Relaxed structures from a DFT study of Ge on P's site in InP (F-43m)

They can include metastable forms, forms that only their symmetry keeps from distorting, and reference structures, such as a clean host or a free molecule. Many lattices were held, and may come from another functional.

A supercell with the defect (1 Ge, 32 In and 31 P atoms, charge -1), relaxed in r2SCAN:
64
Lattice="0 11.8937 0 -11.8937 0 0 0 0 11.8937" pbc="T T T"
In -11.888 0.006 0.008
In -5.959 0 0.001
In -8.928 2.966 0.008
In -2.964 2.972 0.002
In 0 5.935 0.002
In -5.941 5.953 0.003
In -8.922 8.93 0.002
In -2.981 8.913 0.003
Ge -10.406 1.488 1.486
P -4.459 1.488 1.485
P -7.417 4.477 1.475
P -1.501 4.477 1.496
P -10.406 7.435 1.486
P -4.459 7.435 1.486
P -7.417 10.393 1.496
P -1.501 10.393 1.475
In -8.928 0.006 2.968
In -2.964 0 2.974
In -11.888 2.966 2.968
In -5.959 2.972 2.974
In -8.922 5.935 2.974
In -2.981 5.952 2.973
In -5.941 8.913 2.973
In 0 8.93 2.974
P -7.417 1.477 4.475
P -1.501 1.498 4.475
P -10.416 4.477 4.475
P -4.46 4.461 4.459
P -7.432 7.433 4.459
P -1.486 7.436 4.459
P -10.396 10.392 4.475
P -4.458 10.408 4.459
In -0.001 -0.001 5.937
In -8.922 2.972 5.937
In -5.95 5.944 5.946
In -2.972 8.921 5.946
In -5.941 0.001 5.954
In -2.981 2.971 5.955
In 0.001 5.952 5.955
In -8.923 8.913 5.955
P -10.406 1.488 7.432
P -4.459 1.488 7.433
P -7.433 4.461 7.431
P -1.486 4.461 7.434
P -10.406 7.435 7.433
P -4.459 7.434 7.432
P -7.432 10.408 7.434
P -1.486 10.408 7.431
In -8.922 0 8.932
In -2.981 0.001 8.915
In -5.941 2.971 8.915
In 0 2.972 8.932
In -2.972 5.944 8.924
In -8.923 5.952 8.915
In -5.95 8.921 8.923
In 0.001 8.913 8.915
P -7.417 1.498 10.39
P -1.501 1.477 10.39
P -10.396 4.477 10.39
P -4.458 4.461 10.406
P -7.432 7.436 10.406
P -1.486 7.434 10.406
P -10.416 10.393 10.39
P -4.461 10.408 10.406

A supercell with the defect (1 Ge, 108 In and 107 P atoms, charge -1), relaxed in r2SCAN:
216
Lattice="0 17.8406 0 -17.8406 0 0 0 0 17.8406" pbc="T T T"
In -17.834 0.006 0.003
In -11.911 0 0
In -5.941 0.002 0.001
In -14.873 2.968 0.006
In -8.927 2.971 0.002
In -2.956 2.973 0
In -5.947 5.945 -0.001
In 0 5.929 0
In -11.883 5.958 0.005
In -14.87 8.914 0.002
In -8.916 8.924 -0.001
In -2.972 8.92 -0.001
In -17.839 11.9 0.001
In -11.896 11.894 -0.001
In -5.951 11.889 -0.002
In -14.867 14.885 0
In -8.921 14.868 -0.001
In -2.985 14.856 0.004
Ge -16.355 1.486 1.488
P -10.414 1.486 1.487
P -4.453 1.487 1.486
P -13.363 4.478 1.475
P -7.434 4.459 1.487
P -1.507 4.48 1.5
P -16.354 7.426 1.487
P -10.396 7.445 1.489
P -4.472 7.445 1.485
P -13.382 10.407 1.487
P -7.434 10.407 1.487
P -1.485 10.407 1.486
P -16.354 13.387 1.486
P -10.395 13.368 1.485
P -4.471 13.37 1.488
P -13.361 16.334 1.5
P -1.504 16.336 1.472
P -7.433 16.355 1.486
In -14.87 0.006 2.967
In -8.926 0.002 2.972
In -2.955 0.001 2.972
In -17.835 2.971 2.967
In -11.911 2.973 2.974
In -5.941 2.972 2.972
In -14.868 5.93 2.974
In -8.921 5.945 2.975
In -2.986 5.959 2.97
In -11.895 8.92 2.975
In -5.951 8.925 2.976
In 0.002 8.915 2.972
In -14.869 11.9 2.972
In -8.916 11.889 2.976
In -2.971 11.895 2.974
In -11.881 14.855 2.97
In -5.945 14.87 2.974
In 0.001 14.886 2.972
P -13.361 1.474 4.48
P -7.433 1.487 4.459
P -1.504 1.501 4.478
P -16.367 4.48 4.48
P -10.408 4.458 4.459
P -4.463 4.464 4.463
P -13.382 7.433 4.459
P -7.434 7.435 4.462
P -1.49 7.437 4.463
P -16.354 10.407 4.459
P -10.406 10.406 4.462
P -4.461 10.409 4.461
P -13.377 13.378 4.463
P -7.432 13.38 4.461
P -1.484 13.383 4.457
P -16.34 16.336 4.478
P -10.404 16.351 4.463
P -4.458 16.357 4.457
In -5.945 -0.001 5.944
In 0.001 0.001 5.928
In -14.867 2.973 5.929
In -8.921 2.975 5.946
In -11.897 5.944 5.944
In -5.948 5.947 5.947
In -14.866 8.92 5.946
In -8.922 8.919 5.948
In -2.973 8.922 5.947
In -11.893 11.893 5.947
In -5.945 11.895 5.947
In -0.001 11.895 5.944
In -8.918 14.867 5.947
In -2.97 14.871 5.943
In -11.881 0.004 5.959
In -2.984 2.97 5.958
In -17.837 5.959 5.959
In -14.871 14.856 5.958
P -16.354 1.487 7.427
P -10.395 1.489 7.446
P -4.471 1.485 7.444
P -13.383 4.458 7.433
P -7.434 4.462 7.435
P -1.49 4.464 7.436
P -16.352 7.445 7.446
P -10.408 7.432 7.433
P -4.461 7.435 7.434
P -13.379 10.406 7.435
P -7.433 10.407 7.434
P -1.488 10.409 7.434
P -16.355 13.37 7.444
P -10.406 13.38 7.434
P -4.458 13.382 7.432
P -13.377 16.351 7.436
P -7.432 16.353 7.434
P -1.484 16.357 7.431
In -14.869 0.002 8.914
In -2.971 -0.001 8.919
In -17.839 2.972 8.914
In -11.896 2.974 8.92
In -5.951 2.975 8.925
In -14.866 5.945 8.92
In -8.922 5.947 8.92
In -2.974 5.947 8.921
In -11.893 8.919 8.92
In -5.947 8.92 8.92
In -0.002 8.925 8.925
In -14.866 11.889 8.925
In -8.92 11.894 8.92
In -2.974 11.895 8.919
In -11.893 14.867 8.921
In -5.945 14.867 8.919
In -0.001 14.87 8.919
In -8.916 17.838 8.925
P -13.382 1.486 10.407
P -7.434 1.487 10.407
P -1.485 1.487 10.407
P -16.354 4.459 10.407
P -10.406 4.462 10.407
P -4.461 4.462 10.408
P -13.379 7.434 10.407
P -7.434 7.434 10.407
P -1.489 7.435 10.408
P -16.354 10.407 10.407
P -10.407 10.407 10.407
P -4.46 10.407 10.407
P -13.379 13.379 10.408
P -7.433 13.38 10.407
P -1.488 13.38 10.405
P -16.354 16.355 10.407
P -10.406 16.352 10.408
P -4.461 16.353 10.405
In 0.002 0.002 11.899
In -14.87 2.971 11.9
In -8.916 2.974 11.89
In -2.972 2.975 11.894
In -11.895 5.946 11.894
In -5.946 5.947 11.895
In -0.002 5.945 11.894
In -14.866 8.924 11.89
In -8.921 8.919 11.895
In -2.975 8.919 11.895
In -11.893 11.894 11.895
In -5.947 11.894 11.894
In -0.002 11.889 11.889
In -14.866 14.868 11.894
In -8.922 14.866 11.895
In -2.973 14.867 11.892
In -11.895 17.839 11.894
In -5.951 17.838 11.889
P -16.354 1.486 13.388
P -10.396 1.484 13.369
P -4.472 1.489 13.369
P -13.378 4.462 13.379
P -7.433 4.462 13.38
P -1.485 4.458 13.381
P -16.356 7.445 13.369
P -10.407 7.434 13.38
P -4.459 7.432 13.382
P -13.379 10.407 13.38
P -7.434 10.407 13.38
P -1.489 10.406 13.379
P -16.352 13.368 13.369
P -10.408 13.381 13.382
P -4.461 13.38 13.379
P -13.382 16.355 13.381
P -7.434 16.352 13.379
P -1.49 16.351 13.377
In -14.868 0 14.885
In -2.985 0.004 14.855
In -11.883 2.968 14.856
In -5.947 2.974 14.869
In 0 2.973 14.884
In -8.92 5.946 14.868
In -2.971 5.944 14.87
In -14.872 5.958 14.856
In -11.895 8.92 14.868
In -5.946 8.919 14.867
In -0.002 8.92 14.869
In -14.866 11.894 14.869
In -8.922 11.894 14.867
In -2.974 11.893 14.867
In -17.837 14.855 14.855
In -11.897 14.869 14.87
In -5.948 14.867 14.867
In -8.921 17.839 14.869
P -13.363 1.499 16.336
P -1.507 1.474 16.334
P -16.342 4.478 16.336
P -16.367 16.334 16.334
P -7.434 1.486 16.355
P -10.405 4.463 16.352
P -4.46 4.458 16.356
P -13.378 7.435 16.352
P -7.433 7.434 16.353
P -1.485 7.433 16.356
P -16.354 10.407 16.355
P -10.406 10.407 16.353
P -4.461 10.406 16.352
P -13.383 13.381 16.356
P -7.434 13.379 16.352
P -1.49 13.378 16.35
P -10.408 16.355 16.356
P -4.463 16.351 16.35

A supercell with the defect (1 Ge, 32 In and 31 P atoms, charge -1), relaxed in HSE06 with r2SCAN's correction to the forces for the k-mesh:
64
Lattice="0 11.8446 0 -11.8446 0 0 0 0 11.8446" pbc="T T T"
In -11.84 0.005 0.006
In -5.933 0 0.001
In -8.889 2.956 0.006
In -2.951 2.96 0.001
In -5.916 5.928 0.003
In 0 5.912 0.001
In -8.885 8.893 0.001
In -2.968 8.877 0.003
Ge -10.363 1.482 1.479
P -4.44 1.481 1.48
P -7.386 4.459 1.47
P -1.495 4.459 1.489
P -10.363 7.404 1.48
P -4.441 7.404 1.48
P -7.386 10.35 1.489
P -1.496 10.349 1.471
In -8.89 0.005 2.957
In -2.952 -0.001 2.962
In -11.84 2.955 2.957
In -5.933 2.96 2.961
In -8.885 5.912 2.961
In -2.969 5.928 2.96
In -5.917 8.876 2.96
In -0.001 8.892 2.962
P -4.442 4.443 4.441
P -7.402 7.402 4.442
P -1.48 7.404 4.441
P -4.44 10.364 4.442
P -7.386 1.472 4.456
P -1.496 1.491 4.457
P -10.373 4.459 4.456
P -10.354 10.349 4.457
In -5.917 0.001 5.93
In -0.001 -0.001 5.913
In -8.885 2.96 5.912
In -2.968 2.959 5.929
In -5.926 5.919 5.922
In 0.001 5.928 5.93
In -8.886 8.877 5.929
In -2.96 8.884 5.921
P -10.363 1.481 7.401
P -4.441 1.481 7.402
P -7.402 4.442 7.401
P -1.48 4.443 7.403
P -10.363 7.404 7.402
P -4.441 7.403 7.402
P -7.402 10.364 7.403
P -1.481 10.364 7.401
In -8.885 0 8.894
In -2.968 0.001 8.878
In -5.916 2.958 8.878
In 0 2.96 8.894
In -8.886 5.928 8.878
In -2.96 5.919 8.887
In -5.925 8.884 8.886
In 0.001 8.876 8.878
P -7.386 1.491 10.347
P -1.495 1.472 10.347
P -10.354 4.459 10.347
P -10.373 10.35 10.347
P -4.44 4.442 10.363
P -7.402 7.405 10.363
P -1.48 7.403 10.363
P -4.442 10.364 10.363

A supercell with the defect (1 Ge, 32 In and 31 P atoms, charge -1), relaxed in PBEsol with r2SCAN's correction to the forces for the k-mesh:
64
Lattice="0 11.8636 0 -11.8636 0 0 0 0 11.8636" pbc="T T T"
In -11.861 0.003 0.003
In -5.944 0 0.001
In -8.904 2.96 0.007
In -2.956 2.964 0.002
In -5.927 5.937 0.003
In -0.001 5.92 0.001
In -8.899 8.908 0.001
In -2.974 8.89 0.003
Ge -10.382 1.482 1.484
P -4.448 1.484 1.482
P -7.4 4.464 1.471
P -1.498 4.466 1.493
P -10.379 7.416 1.482
P -4.448 7.415 1.481
P -7.398 10.366 1.493
P -1.496 10.367 1.47
In -8.901 0.003 2.963
In -2.955 0 2.966
In -11.861 2.963 2.963
In -5.944 2.964 2.966
In -8.899 5.92 2.966
In -2.974 5.939 2.966
In -5.925 8.889 2.966
In 0 8.909 2.965
P -4.449 4.45 4.448
P -7.414 7.415 4.448
P -1.481 7.418 4.447
P -4.445 10.382 4.447
P -7.398 1.473 4.464
P -1.497 1.496 4.462
P -10.391 4.466 4.464
P -10.368 10.367 4.462
In -5.925 0 5.94
In 0 0 5.921
In -8.899 2.964 5.922
In -2.974 2.963 5.94
In -5.935 5.928 5.931
In 0 5.939 5.94
In -8.901 8.89 5.94
In -2.965 8.898 5.931
P -10.379 1.484 7.414
P -4.448 1.484 7.414
P -7.414 4.449 7.413
P -1.482 4.449 7.415
P -10.379 7.415 7.414
P -4.447 7.415 7.413
P -7.414 10.382 7.415
P -1.481 10.382 7.411
In -8.899 -0.001 8.909
In -2.974 0 8.891
In -5.927 2.963 8.893
In 0 2.964 8.909
In -8.9 5.937 8.893
In -2.965 5.928 8.901
In -5.934 8.898 8.9
In 0 8.889 8.891
P -7.4 1.495 10.366
P -1.498 1.473 10.364
P -4.447 4.449 10.38
P -10.369 4.464 10.366
P -7.414 7.417 10.38
P -1.482 7.415 10.38
P -10.391 10.366 10.364
P -4.449 10.382 10.38
